Mg3ZnNi2In3 (P-62m)

This crystal was built from Mg3IrNi2In3 (P-62m) by replacing Ir by Zn.

How was it computed?
The geometry is from r2SCAN (our DFT code, 500 eV cutoff) under symmetry constraints. Values from PBEsol (our DFT code), the machine-learned potential MACE-MPA-0 and optPBE-vdW (VASP) follow a separate relaxation.

Computing times, on virtual CPUs of a shared AMD EPYC server
Method | k-points | One run
r2SCAN (our DFT code) | 5×5×10 | 67 s on 1 CPU
r2SCAN (VASP) | 5×5×10 | not given
PBEsol (our DFT code) | 5×5×10 | 39 s on 1 CPU
optPBE-vdW (VASP) | 5×5×10 | not given
r2SCAN+rVV10 (our DFT code) | 5×5×10 | 73 s on 2 CPUs
HSE06 (our DFT code) | 5×5×10 | 88 s on 6 CPUs
MACE-MPA-0 | n/a | under 1 s on 1 CPU
PBEsol+DMFT (w2dynamics) | 12×6×6 | not given
One run is the wall time to compute the 9-atom cell from scratch, at fixed geometry with those k-points, plus any analysis of its bands, orbitals and charges, which differs between methods. DMFT's k-points and times are for primitive cells, which can have fewer atoms, and one run covers its bands and all the iterations of its loop.

The properties listed below are for a state with no moment on Ni. optPBE-vdW is a nonlocal van der Waals functional whose exchange was fitted to molecular dimers. The density of states is a broadened average over interpolated bands, and can be 20% or more from the value at the Fermi level itself.

What does the calculation predict?
Property | r2SCAN | PBEsol | MACE-MPA-0 | optPBE-vdW
Formation energy (eV/atom) | −0.085 | −0.089 | −0.079 | −0.084
Volume per atom (Å³) | 17.39 | 17.18 | 18.12 | 18.25
Bulk modulus (GPa) | n/a | 77 | 64 | n/a
Density of states at E_F (states/eV per atom) | 0.24 | 0.26 | n/a | 0.29
Highest phonon at Γ (cm⁻¹) | n/a | 286 | 252 | n/a

It has no band gap in r2SCAN. It has none in HSE06 either. Dynamical mean-field theory (PBEsol+DMFT in w2dynamics; U = 8.5 eV and J = 0.93 eV on Ni d) describes the paramagnet at 600 K. Such results depend on U and J. The paramagnet is a Fermi liquid. It has a mass enhancement of 1.1 and no large unscreened d moment.

What is known of its stability?
At 0 K, PBEsol finds an imaginary vibration in a supercell of 144 atoms, which may only come from too few k-points.

Where are the atoms?
The crystal is hexagonal (P-62m). Its primitive cell in POSCAR format:
Mg3ZnNi2In3
1.0
7.5004 0 0
-3.7502 6.4956 0
0 0 3.2127
Mg Ni In Zn
3 2 3 1
Direct
0 0.7137 0
0.7137 0 0
0.2863 0.2863 0
0.6667 0.3333 0
0.3333 0.6667 0
0 0.3837 0.5
0.3837 0 0.5
0.6163 0.6163 0.5
0 0 0.5